Relaxed structures: IrO2

Shear strain was applied to IrO2 between [100] and [001]. The strain is the decrease of the right angle between them, in hundredths of a radian. Only the atoms relaxed in the strained cells.

IrO2 (P42/mnm), relaxed in mBEEF (VASP):
{"group": "P4_2/mnm", "cell": {"a": 4.486, "c": 3.145}, "sites": [["Ir", "2a", 0, 0, 0], ["O", "4f", 0.1918, 0.8082, 0.5]]}

IrO2 (P42/mnm), relaxed in r2SCAN+SOC (our DFT code):
{"group": "P4_2/mnm", "cell": {"a": 4.497, "c": 3.162}, "sites": [["Ir", "2a", 0, 0, 0], ["O", "4f", 0.1917, 0.8083, 0.5]]}

IrO2 (P42/mnm), relaxed in vdW-DF-C09 (SIESTA):
{"group": "P4_2/mnm", "cell": {"a": 4.47, "c": 3.172}, "sites": [["Ir", "2a", 0, 0, 0], ["O", "4f", 0.1911, 0.8089, 0.5]]}

IrO2 (P42/mnm), +1.12% shear strain between [100] and [001], relaxed in r2SCAN (our DFT code):
{"group": "P2_1/c", "cell": {"a": 3.162, "b": 4.487, "c": 5.46, "beta": 124.74}, "sites": [["Ir", "2a", 0, 0, 0], ["O", "4e", 0.3105, 0.6914, 0.3085]]}

IrO2 (P42/mnm), +1.12% shear strain between [100] and [001], relaxed in PBEsol (our DFT code):
{"group": "P2_1/c", "cell": {"a": 3.154, "b": 4.472, "c": 5.443, "beta": 124.77}, "sites": [["Ir", "2a", 0, 0, 0], ["O", "4e", 0.3108, 0.6912, 0.3088]]}

IrO2 (P42/mnm), +1.12% shear strain between [100] and [001], relaxed in mBEEF (VASP):
{"group": "P2_1/c", "cell": {"a": 3.145, "b": 4.486, "c": 5.45, "beta": 124.61}, "sites": [["Ir", "2a", 0, 0, 0], ["O", "4e", 0.3099, 0.6917, 0.308]]}

IrO2 (P42/mnm), +1.12% shear strain between [100] and [001], relaxed in r2SCAN+SOC (our DFT code):
{"group": "P2_1/c", "cell": {"a": 3.162, "b": 4.497, "c": 5.469, "beta": 124.68}, "sites": [["Ir", "2a", 0, 0, 0], ["O", "4e", 0.3102, 0.6917, 0.3082]]}

IrO2 (P42/mnm), +1.12% shear strain between [100] and [001], relaxed in HSE06 (our DFT code):
{"group": "P2_1/c", "cell": {"a": 3.134, "b": 4.472, "c": 5.432, "beta": 124.59}, "sites": [["Ir", "2a", 0, 0, 0], ["O", "4e", 0.3097, 0.692, 0.3079]]}

IrO2 (P42/mnm), +1.12% shear strain between [100] and [001], relaxed in vdW-DF-C09 (SIESTA):
{"group": "P2_1/c", "cell": {"a": 3.172, "b": 4.47, "c": 5.452, "beta": 124.93}, "sites": [["Ir", "2a", 0, 0, 0], ["O", "4e", 0.311, 0.691, 0.3089]]}

IrO2 (P42/mnm), +2.25% shear strain between [100] and [001], relaxed in r2SCAN (our DFT code):
{"group": "P2_1/c", "cell": {"a": 3.162, "b": 4.487, "c": 5.431, "beta": 124.3}, "sites": [["Ir", "2a", 0, 0, 0], ["O", "4e", 0.3124, 0.6913, 0.3084]]}

IrO2 (P42/mnm), +2.25% shear strain between [100] and [001], relaxed in PBEsol (our DFT code):
{"group": "P2_1/c", "cell": {"a": 3.154, "b": 4.472, "c": 5.414, "beta": 124.33}, "sites": [["Ir", "2a", 0, 0, 0], ["O", "4e", 0.3127, 0.6911, 0.3086]]}

IrO2 (P42/mnm), +2.25% shear strain between [100] and [001], relaxed in mBEEF (VASP):
{"group": "P2_1/c", "cell": {"a": 3.146, "b": 4.486, "c": 5.42, "beta": 124.17}, "sites": [["Ir", "2a", 0, 0, 0], ["O", "4e", 0.3117, 0.6916, 0.3079]]}

IrO2 (P42/mnm), +2.25% shear strain between [100] and [001], relaxed in r2SCAN+SOC (our DFT code):
{"group": "P2_1/c", "cell": {"a": 3.162, "b": 4.497, "c": 5.439, "beta": 124.25}, "sites": [["Ir", "2a", 0, 0, 0], ["O", "4e", 0.3121, 0.6916, 0.3081]]}

IrO2 (P42/mnm), +2.25% shear strain between [100] and [001], relaxed in HSE06 (our DFT code):
{"group": "P2_1/c", "cell": {"a": 3.134, "b": 4.472, "c": 5.403, "beta": 124.15}, "sites": [["Ir", "2a", 0, 0, 0], ["O", "4e", 0.3114, 0.6919, 0.3078]]}

IrO2 (P42/mnm), +2.25% shear strain between [100] and [001], relaxed in vdW-DF-C09 (SIESTA):
{"group": "P2_1/c", "cell": {"a": 3.172, "b": 4.47, "c": 5.423, "beta": 124.5}, "sites": [["Ir", "2a", 0, 0, 0], ["O", "4e", 0.3129, 0.691, 0.3088]]}

IrO2 (P42/mnm), +3.38% shear strain between [100] and [001], relaxed in r2SCAN (our DFT code):
{"group": "P2_1/c", "cell": {"a": 3.162, "b": 4.487, "c": 5.402, "beta": 123.87}, "sites": [["Ir", "2a", 0, 0, 0], ["O", "4e", 0.3142, 0.6912, 0.3082]]}

IrO2 (P42/mnm), +3.38% shear strain between [100] and [001], relaxed in PBEsol (our DFT code):
{"group": "P2_1/c", "cell": {"a": 3.154, "b": 4.472, "c": 5.385, "beta": 123.9}, "sites": [["Ir", "2a", 0, 0, 0], ["O", "4e", 0.3146, 0.691, 0.3085]]}

IrO2 (P42/mnm), +3.38% shear strain between [100] and [001], relaxed in mBEEF (VASP):
{"group": "P2_1/c", "cell": {"a": 3.146, "b": 4.486, "c": 5.391, "beta": 123.74}, "sites": [["Ir", "2a", 0, 0, 0], ["O", "4e", 0.3134, 0.6915, 0.3078]]}

IrO2 (P42/mnm), +3.38% shear strain between [100] and [001], relaxed in r2SCAN+SOC (our DFT code):
{"group": "P2_1/c", "cell": {"a": 3.163, "b": 4.497, "c": 5.41, "beta": 123.81}, "sites": [["Ir", "2a", 0, 0, 0], ["O", "4e", 0.3138, 0.6915, 0.3079]]}

IrO2 (P42/mnm), +3.38% shear strain between [100] and [001], relaxed in HSE06 (our DFT code):
{"group": "P2_1/c", "cell": {"a": 3.134, "b": 4.472, "c": 5.374, "beta": 123.71}, "sites": [["Ir", "2a", 0, 0, 0], ["O", "4e", 0.3129, 0.6918, 0.3076]]}

IrO2 (P42/mnm), +3.38% shear strain between [100] and [001], relaxed in vdW-DF-C09 (SIESTA):
{"group": "P2_1/c", "cell": {"a": 3.172, "b": 4.47, "c": 5.393, "beta": 124.07}, "sites": [["Ir", "2a", 0, 0, 0], ["O", "4e", 0.3148, 0.6909, 0.3086]]}
